Relaxed structures: SnSb2Se2Te2

Sheets with different numbers of (0001) layers were taken from layered SnSb2Se2Te2, stacked as in the bulk. Indices refer to the conventional cell of the ordered crystal (R3m). Each sheet stands free in vacuum, and its atoms and in-plane lattice relaxed.

SnSb2Se2Te2 (R3m), relaxed in LDA (CP2K):
{"group": "R3m", "cell": {"a": 4.173, "c": 39.454}, "sites": [["Sb", "3a", 0, 0, 0.4343], ["Sb", "3a", 0, 0, 0.9995], ["Se", "3a", 0, 0, 0.1375], ["Se", "3a", 0, 0, 0.8616], ["Sn", "3a", 0, 0, 0.5632], ["Te", "3a", 0, 0, 0.2878], ["Te", "3a", 0, 0, 0.7161]]}

A sheet of SnSb2Se2Te2 (R3m), 1 layer, relaxed in r2SCAN+rVV10 (our DFT code):
7
Lattice="4.1647 0 0 -2.0823 3.6067 0 0 0 24.2722" pbc="T T F"
Se 0 0 6.563
Sn 0 2.404 7.933
Te 2.082 1.202 10.411
Sb 0 0 12.196
Te 0 2.404 14.226
Sb 2.082 1.202 16.271
Se 0 0 17.71

A sheet of SnSb2Se2Te2 (R3m), 1 layer, relaxed in rVV10 (our DFT code):
7
Lattice="4.2533 0 0 -2.1266 3.6834 0 0 0 24.2722" pbc="T T F"
Se 0 0 6.425
Sn 0 2.456 7.822
Te 2.127 1.228 10.398
Sb 0 0 12.203
Te 0 2.456 14.267
Sb 2.127 1.228 16.368
Se 0 0 17.828

A sheet of SnSb2Se2Te2 (R3m), 1 layer, relaxed in LDA (CP2K):
7
Lattice="4.1332 0 0 -2.0666 3.5794 0 0 0 24.2722" pbc="T T F"
Se 0 0 6.688
Sn 0 2.386 8.049
Te 2.067 1.193 10.379
Sb 0 0 12.168
Te 0 2.386 14.177
Sb 2.067 1.193 16.206
Se 0 0 17.644
